Relaxed structures: Fe5B2Si

Biaxial strain was applied to Fe5B2Si in the (001) plane. Positive strain is tensile. Indices refer to the conventional cell of the ordered crystal (I4/mcm). The atoms and the rest of the lattice relaxed, so that the only stress is the imposed one.

Fe5B2Si (I4/mcm), -0.8% biaxial strain in the (001) plane, spin-polarized, relaxed in PBE (VASP):
{"group": "I4/mcm", "cell": {"a": 5.463, "c": 10.383}, "sites": [["B", "8h", 0.1193, 0.3807, 0], ["Fe", "4c", 0, 0, 0], ["Fe", "16l", 0.1694, 0.3306, 0.3641], ["Si", "4a", 0, 0, 0.25]]}

Fe5B2Si (I4/mcm), -1.6% biaxial strain in the (001) plane, spin-polarized, relaxed in PBE (VASP):
{"group": "I4/mcm", "cell": {"a": 5.419, "c": 10.472}, "sites": [["B", "8h", 0.1198, 0.3802, 0], ["Fe", "4c", 0, 0, 0], ["Fe", "16l", 0.1692, 0.3308, 0.3641], ["Si", "4a", 0, 0, 0.25]]}

Fe5B2Si (I4/mcm), -2.4% biaxial strain in the (001) plane, spin-polarized, relaxed in PBE (VASP):
{"group": "I4/mcm", "cell": {"a": 5.375, "c": 10.566}, "sites": [["B", "8h", 0.1202, 0.3798, 0], ["Fe", "4c", 0, 0, 0], ["Fe", "16l", 0.1691, 0.3309, 0.3642], ["Si", "4a", 0, 0, 0.25]]}

Fe5B2Si (I4/mcm), -2.4% biaxial strain in the (001) plane, other dimensions held, spin-polarized, relaxed in PBE (VASP):
{"group": "I4/mcm", "cell": {"a": 5.375, "c": 10.3}, "sites": [["B", "8h", 0.1211, 0.3789, 0], ["Fe", "4c", 0, 0, 0], ["Fe", "16l", 0.1676, 0.3324, 0.363], ["Si", "4a", 0, 0, 0.25]]}
